Ti3Ag5 (P4/mmm)

This crystal was derived from Ti3Pd5 (P4/mmm) by replacing Pd by Ag.

Structure relaxed by PBEsol in the program VASP. Also run on that structure: r2SCAN+rVV10 (VASP) and PBE (ABINIT). Relaxed separately: the machine-learned potential PET-OMat-S.

Computing times, on virtual CPUs of a shared server
Method | k-points | One run
PBEsol (VASP) | 11×11×3 | not given
PBE (ABINIT) | 11×11×3 | 11 min on 8 CPUs
r2SCAN+rVV10 (VASP) | 11×11×3 | not given
PET-OMat-S | n/a | under 1 s on 1 CPU
One run is the wall time to compute the 8-atom cell from scratch, at fixed geometry with those k-points, plus any analysis of its bands, orbitals and charges, which differs between methods.

A machine-learned potential finds that this structure, once disturbed, distorts and gains at least 26 meV per atom. The density of states is a broadened average over interpolated bands, and can be 20% or more from the value at the Fermi level itself. The spins were started parallel, and another order may lie lower.

Property | Method and value
Formation energy (eV/atom) | PBEsol gives 0.044, PET-OMat-S gives 0.068
Spin moment per atom (μB) | PBEsol gives 0.20, r2SCAN+rVV10 gives 0.33, PBE gives 0.24
Volume per atom (Å³) | PBEsol gives 16.52, PET-OMat-S gives 17.38
Density of states at E_F (states/eV per atom) | PBEsol gives 0.81, r2SCAN+rVV10 gives 0.54, PBE gives 0.74

It has no band gap in PBEsol, and the states at the Fermi level are mainly Ti d. The force field EAM has no result, as its cell changes shape by over a third as it relaxes.

At 0 K, PET-OMat-S finds almost no stiffness against one strain. In PBEsol it is unstable against its elements.

Tetragonal, P4/mmm (No. 123), with a = 3.368 Å, c = 11.653 Å
Ti 2h (1/2, 1/2, 0.1272), 1b (0, 0, 1/2)
Ag 2g (0, 0, 0.2519), 2h (1/2, 1/2, 0.3768), 1a (0, 0, 0)